Relaxed structures: TiCo2Al5

In TiCo2Al5, every Co atom was replaced by Cu, Ag, Ir or Pt. Each began in the structure of TiCo2Al5, and the atoms and the lattice relaxed within its symmetry.

TiCo2Al5 (I4/mmm), relaxed in vdW-DF-cx (VASP):
{"group": "I4/mmm", "cell": {"a": 3.889, "c": 14.37}, "sites": [["Al", "2b", 0, 0, 0.5], ["Al", "8g", 0, 0.5, 0.1465], ["Co", "4e", 0, 0, 0.2425], ["Ti", "2a", 0, 0, 0]]}

TiCo2Al5 (I4/mmm), relaxed in BEEF-vdW (VASP):
{"group": "I4/mmm", "cell": {"a": 3.914, "c": 14.437}, "sites": [["Al", "2b", 0, 0, 0.5], ["Al", "8g", 0, 0.5, 0.1456], ["Co", "4e", 0, 0, 0.2425], ["Ti", "2a", 0, 0, 0]]}

TiCo2Al5 (I4/mmm), relaxed in r2SCAN+rVV10 (our DFT code):
{"group": "I4/mmm", "cell": {"a": 3.874, "c": 14.338}, "sites": [["Al", "2b", 0, 0, 0.5], ["Al", "8g", 0, 0.5, 0.1465], ["Co", "4e", 0, 0, 0.2428], ["Ti", "2a", 0, 0, 0]]}

TiCo2Al5 (I4/mmm), relaxed in HSE06 (our DFT code):
{"group": "I4/mmm", "cell": {"a": 3.87, "c": 14.377}, "sites": [["Al", "2b", 0, 0, 0.5], ["Al", "8g", 0, 0.5, 0.1478], ["Co", "4e", 0, 0, 0.2431], ["Ti", "2a", 0, 0, 0]]}

TiCo2Al5 (I4/mmm), relaxed in HSE12 (our DFT code):
{"group": "I4/mmm", "cell": {"a": 3.863, "c": 14.35}, "sites": [["Al", "2b", 0, 0, 0.5], ["Al", "8g", 0, 0.5, 0.1481], ["Co", "4e", 0, 0, 0.2432], ["Ti", "2a", 0, 0, 0]]}

TiCo2Al5 (I4/mmm), relaxed in vdW-DF-C09 (SIESTA):
{"group": "I4/mmm", "cell": {"a": 3.903, "c": 14.382}, "sites": [["Al", "2b", 0, 0, 0.5], ["Al", "8g", 0, 0.5, 0.1459], ["Co", "4e", 0, 0, 0.2422], ["Ti", "2a", 0, 0, 0]]}

TiCu2Al5 (I4/mmm), relaxed in PBEsol (our DFT code):
{"group": "I4/mmm", "cell": {"a": 3.963, "c": 14.452}, "sites": [["Al", "2b", 0, 0, 0.5], ["Al", "8g", 0, 0.5, 0.1385], ["Cu", "4e", 0, 0, 0.2465], ["Ti", "2a", 0, 0, 0]]}

TiCu2Al5 (I4/mmm), relaxed in vdW-DF-cx (VASP):
{"group": "I4/mmm", "cell": {"a": 3.976, "c": 14.506}, "sites": [["Al", "2b", 0, 0, 0.5], ["Al", "8g", 0, 0.5, 0.1382], ["Cu", "4e", 0, 0, 0.2467], ["Ti", "2a", 0, 0, 0]]}

TiCu2Al5 (I4/mmm), relaxed in BEEF-vdW (VASP):
{"group": "I4/mmm", "cell": {"a": 3.987, "c": 14.721}, "sites": [["Al", "2b", 0, 0, 0.5], ["Al", "8g", 0, 0.5, 0.1367], ["Cu", "4e", 0, 0, 0.2475], ["Ti", "2a", 0, 0, 0]]}

TiCu2Al5 (I4/mmm), relaxed in r2SCAN+rVV10 (our DFT code):
{"group": "I4/mmm", "cell": {"a": 3.963, "c": 14.439}, "sites": [["Al", "2b", 0, 0, 0.5], ["Al", "8g", 0, 0.5, 0.1388], ["Cu", "4e", 0, 0, 0.2464], ["Ti", "2a", 0, 0, 0]]}

TiCu2Al5 (I4/mmm), relaxed in HSE06 (our DFT code):
{"group": "I4/mmm", "cell": {"a": 3.982, "c": 14.535}, "sites": [["Al", "2b", 0, 0, 0.5], ["Al", "8g", 0, 0.5, 0.1377], ["Cu", "4e", 0, 0, 0.2464], ["Ti", "2a", 0, 0, 0]]}

TiCu2Al5 (I4/mmm), relaxed in HSE12 (our DFT code):
{"group": "I4/mmm", "cell": {"a": 3.975, "c": 14.523}, "sites": [["Al", "2b", 0, 0, 0.5], ["Al", "8g", 0, 0.5, 0.1375], ["Cu", "4e", 0, 0, 0.2464], ["Ti", "2a", 0, 0, 0]]}

TiAg2Al5 (I4/mmm), relaxed in PBEsol (our DFT code):
{"group": "I4/mmm", "cell": {"a": 3.927, "c": 16.405}, "sites": [["Ag", "4e", 0, 0, 0.261], ["Al", "2b", 0, 0, 0.5], ["Al", "8g", 0, 0.5, 0.1234], ["Ti", "2a", 0, 0, 0]]}

TiAg2Al5 (I4/mmm), relaxed in vdW-DF-cx (VASP):
{"group": "I4/mmm", "cell": {"a": 3.936, "c": 16.479}, "sites": [["Ag", "4e", 0, 0, 0.2614], ["Al", "2b", 0, 0, 0.5], ["Al", "8g", 0, 0.5, 0.1232], ["Ti", "2a", 0, 0, 0]]}

TiAg2Al5 (I4/mmm), relaxed in BEEF-vdW (VASP):
{"group": "I4/mmm", "cell": {"a": 3.949, "c": 16.959}, "sites": [["Ag", "4e", 0, 0, 0.2646], ["Al", "2b", 0, 0, 0.5], ["Al", "8g", 0, 0.5, 0.1199], ["Ti", "2a", 0, 0, 0]]}

TiAg2Al5 (I4/mmm), relaxed in r2SCAN+rVV10 (our DFT code):
{"group": "I4/mmm", "cell": {"a": 3.932, "c": 16.432}, "sites": [["Ag", "4e", 0, 0, 0.2605], ["Al", "2b", 0, 0, 0.5], ["Al", "8g", 0, 0.5, 0.1229], ["Ti", "2a", 0, 0, 0]]}

TiAg2Al5 (I4/mmm), relaxed in HSE06 (our DFT code):
{"group": "I4/mmm", "cell": {"a": 3.932, "c": 16.719}, "sites": [["Ag", "4e", 0, 0, 0.2644], ["Al", "2b", 0, 0, 0.5], ["Al", "8g", 0, 0.5, 0.1209], ["Ti", "2a", 0, 0, 0]]}

TiAg2Al5 (I4/mmm), relaxed in HSE12 (our DFT code):
{"group": "I4/mmm", "cell": {"a": 3.927, "c": 16.694}, "sites": [["Ag", "4e", 0, 0, 0.2641], ["Al", "2b", 0, 0, 0.5], ["Al", "8g", 0, 0.5, 0.1207], ["Ti", "2a", 0, 0, 0]]}

TiIr2Al5 (I4/mmm), relaxed in PBEsol (our DFT code):
{"group": "I4/mmm", "cell": {"a": 4.015, "c": 14.698}, "sites": [["Al", "2b", 0, 0, 0.5], ["Al", "8g", 0, 0.5, 0.1397], ["Ir", "4e", 0, 0, 0.2405], ["Ti", "2a", 0, 0, 0]]}

TiIr2Al5 (I4/mmm), relaxed in vdW-DF-cx (VASP):
{"group": "I4/mmm", "cell": {"a": 4.03, "c": 14.722}, "sites": [["Al", "2b", 0, 0, 0.5], ["Al", "8g", 0, 0.5, 0.1396], ["Ir", "4e", 0, 0, 0.2406], ["Ti", "2a", 0, 0, 0]]}

TiIr2Al5 (I4/mmm), relaxed in BEEF-vdW (VASP):
{"group": "I4/mmm", "cell": {"a": 4.052, "c": 14.782}, "sites": [["Al", "2b", 0, 0, 0.5], ["Al", "8g", 0, 0.5, 0.139], ["Ir", "4e", 0, 0, 0.2401], ["Ti", "2a", 0, 0, 0]]}

TiIr2Al5 (I4/mmm), relaxed in r2SCAN+rVV10 (our DFT code):
{"group": "I4/mmm", "cell": {"a": 4.019, "c": 14.674}, "sites": [["Al", "2b", 0, 0, 0.5], ["Al", "8g", 0, 0.5, 0.1399], ["Ir", "4e", 0, 0, 0.2407], ["Ti", "2a", 0, 0, 0]]}

TiIr2Al5 (I4/mmm), relaxed in HSE06 (our DFT code):
{"group": "I4/mmm", "cell": {"a": 4.018, "c": 14.719}, "sites": [["Al", "2b", 0, 0, 0.5], ["Al", "8g", 0, 0.5, 0.1407], ["Ir", "4e", 0, 0, 0.2405], ["Ti", "2a", 0, 0, 0]]}

TiIr2Al5 (I4/mmm), relaxed in HSE12 (our DFT code):
{"group": "I4/mmm", "cell": {"a": 4.012, "c": 14.699}, "sites": [["Al", "2b", 0, 0, 0.5], ["Al", "8g", 0, 0.5, 0.1409], ["Ir", "4e", 0, 0, 0.2406], ["Ti", "2a", 0, 0, 0]]}

TiPt2Al5 (I4/mmm), relaxed in PBEsol (our DFT code):
{"group": "I4/mmm", "cell": {"a": 4.023, "c": 14.848}, "sites": [["Al", "2b", 0, 0, 0.5], ["Al", "8g", 0, 0.5, 0.1331], ["Pt", "4e", 0, 0, 0.2364], ["Ti", "2a", 0, 0, 0]]}

TiPt2Al5 (I4/mmm), relaxed in vdW-DF-cx (VASP):
{"group": "I4/mmm", "cell": {"a": 4.036, "c": 14.88}, "sites": [["Al", "2b", 0, 0, 0.5], ["Al", "8g", 0, 0.5, 0.133], ["Pt", "4e", 0, 0, 0.2362], ["Ti", "2a", 0, 0, 0]]}

TiPt2Al5 (I4/mmm), relaxed in BEEF-vdW (VASP):
{"group": "I4/mmm", "cell": {"a": 4.063, "c": 14.985}, "sites": [["Al", "2b", 0, 0, 0.5], ["Al", "8g", 0, 0.5, 0.1321], ["Pt", "4e", 0, 0, 0.235], ["Ti", "2a", 0, 0, 0]]}

TiPt2Al5 (I4/mmm), relaxed in r2SCAN+rVV10 (our DFT code):
{"group": "I4/mmm", "cell": {"a": 4.025, "c": 14.852}, "sites": [["Al", "2b", 0, 0, 0.5], ["Al", "8g", 0, 0.5, 0.1332], ["Pt", "4e", 0, 0, 0.236], ["Ti", "2a", 0, 0, 0]]}

TiPt2Al5 (I4/mmm), relaxed in HSE06 (our DFT code):
{"group": "I4/mmm", "cell": {"a": 4.038, "c": 14.847}, "sites": [["Al", "2b", 0, 0, 0.5], ["Al", "8g", 0, 0.5, 0.1335], ["Pt", "4e", 0, 0, 0.2339], ["Ti", "2a", 0, 0, 0]]}

TiPt2Al5 (I4/mmm), relaxed in HSE12 (our DFT code):
{"group": "I4/mmm", "cell": {"a": 4.03, "c": 14.831}, "sites": [["Al", "2b", 0, 0, 0.5], ["Al", "8g", 0, 0.5, 0.1334], ["Pt", "4e", 0, 0, 0.2339], ["Ti", "2a", 0, 0, 0]]}

TiPt2Al5 (I4/mmm), relaxed in vdW-DF-C09 (SIESTA):
{"group": "I4/mmm", "cell": {"a": 4.039, "c": 14.933}, "sites": [["Al", "2b", 0, 0, 0.5], ["Al", "8g", 0, 0.5, 0.1327], ["Pt", "4e", 0, 0, 0.237], ["Ti", "2a", 0, 0, 0]]}

TiAg2Al5 (I4/mmm), held on the lattice of TiCo2Al5, relaxed in r2SCAN (our DFT code):
{"group": "I4/mmm", "cell": {"a": 3.88, "c": 14.36}, "sites": [["Ag", "4e", 0, 0, 0.2474], ["Al", "2b", 0, 0, 0.5], ["Al", "8g", 0, 0.5, 0.1257], ["Ti", "2a", 0, 0, 0]]}

TiAg2Al5 (I4/mmm), held on the lattice of TiCo2Al5, relaxed in PBEsol (our DFT code):
{"group": "I4/mmm", "cell": {"a": 3.879, "c": 14.329}, "sites": [["Ag", "4e", 0, 0, 0.2473], ["Al", "2b", 0, 0, 0.5], ["Al", "8g", 0, 0.5, 0.1259], ["Ti", "2a", 0, 0, 0]]}

TiAg2Al5 (I4/mmm), held on the lattice of TiCo2Al5, relaxed in vdW-DF-cx (VASP):
{"group": "I4/mmm", "cell": {"a": 3.889, "c": 14.37}, "sites": [["Ag", "4e", 0, 0, 0.2475], ["Al", "2b", 0, 0, 0.5], ["Al", "8g", 0, 0.5, 0.1259], ["Ti", "2a", 0, 0, 0]]}

TiAg2Al5 (I4/mmm), held on the lattice of TiCo2Al5, relaxed in BEEF-vdW (VASP):
{"group": "I4/mmm", "cell": {"a": 3.914, "c": 14.437}, "sites": [["Ag", "4e", 0, 0, 0.2474], ["Al", "2b", 0, 0, 0.5], ["Al", "8g", 0, 0.5, 0.1245], ["Ti", "2a", 0, 0, 0]]}

TiAg2Al5 (I4/mmm), held on the lattice of TiCo2Al5, relaxed in r2SCAN+rVV10 (our DFT code):
{"group": "I4/mmm", "cell": {"a": 3.874, "c": 14.338}, "sites": [["Ag", "4e", 0, 0, 0.2474], ["Al", "2b", 0, 0, 0.5], ["Al", "8g", 0, 0.5, 0.1258], ["Ti", "2a", 0, 0, 0]]}

TiAg2Al5 (I4/mmm), held on the lattice of TiCo2Al5, relaxed in HSE06 (our DFT code):
{"group": "I4/mmm", "cell": {"a": 3.869, "c": 14.381}, "sites": [["Ag", "4e", 0, 0, 0.2474], ["Al", "2b", 0, 0, 0.5], ["Al", "8g", 0, 0.5, 0.1258], ["Ti", "2a", 0, 0, 0]]}

TiAg2Al5 (I4/mmm), held on the lattice of TiCo2Al5, relaxed in HSE12 (our DFT code):
{"group": "I4/mmm", "cell": {"a": 3.863, "c": 14.351}, "sites": [["Ag", "4e", 0, 0, 0.2472], ["Al", "2b", 0, 0, 0.5], ["Al", "8g", 0, 0.5, 0.1257], ["Ti", "2a", 0, 0, 0]]}
